Relaxed structures: KFeSSe

Biaxial strain was applied to KFeSSe in the (001) plane. Positive strain is tensile. Indices refer to the conventional cell of the ordered crystal (Cc). The atoms and the rest of the lattice relaxed, so that the only stress is the imposed one.

KFeSSe (Cc), +1.2% biaxial strain in the (001) plane, spin-polarized, not the ground state, relaxed in PBE (VASP):
{"group": "Cc", "cell": {"a": 7.259, "b": 11.692, "c": 5.467, "beta": 112.76}, "sites": [["Fe", "4a", 0.4931, 0.4981, 0.2441], ["K", "4a", 0.0068, 0.3607, 0.2609], ["S", "4a", 0.3082, 0.4004, 0.897], ["Se", "4a", 0.1919, 0.1152, 0.098]]}

KFeSSe (Cc), +2.4% biaxial strain in the (001) plane, spin-polarized, not the ground state, relaxed in PBE (VASP):
{"group": "Cc", "cell": {"a": 7.345, "b": 11.831, "c": 5.455, "beta": 113.02}, "sites": [["Fe", "4a", 0.4935, 0.4982, 0.2441], ["K", "4a", 0.0069, 0.3605, 0.2613], ["S", "4a", 0.309, 0.4022, 0.8951], ["Se", "4a", 0.1906, 0.1144, 0.0994]]}

KFeSSe (Cc), +3.6% biaxial strain in the (001) plane, spin-polarized, not the ground state, relaxed in PBE (VASP):
{"group": "Cc", "cell": {"a": 7.431, "b": 11.97, "c": 5.446, "beta": 113.28}, "sites": [["Fe", "4a", 0.494, 0.4984, 0.2442], ["K", "4a", 0.0069, 0.36, 0.2617], ["S", "4a", 0.3092, 0.4045, 0.8929], ["Se", "4a", 0.1898, 0.1134, 0.1012]]}

KFeSSe (Cc), +3.6% biaxial strain in the (001) plane, other dimensions held, spin-polarized, not the ground state, relaxed in PBE (VASP):
{"group": "Cc", "cell": {"a": 7.431, "b": 11.97, "c": 5.514, "beta": 113.28}, "sites": [["Fe", "4a", 0.006, 0.002, 0.2558], ["K", "4a", 0.4932, 0.1396, 0.2386], ["S", "4a", 0.1911, 0.0941, 0.6067], ["Se", "4a", 0.3097, 0.3876, 0.3989]]}
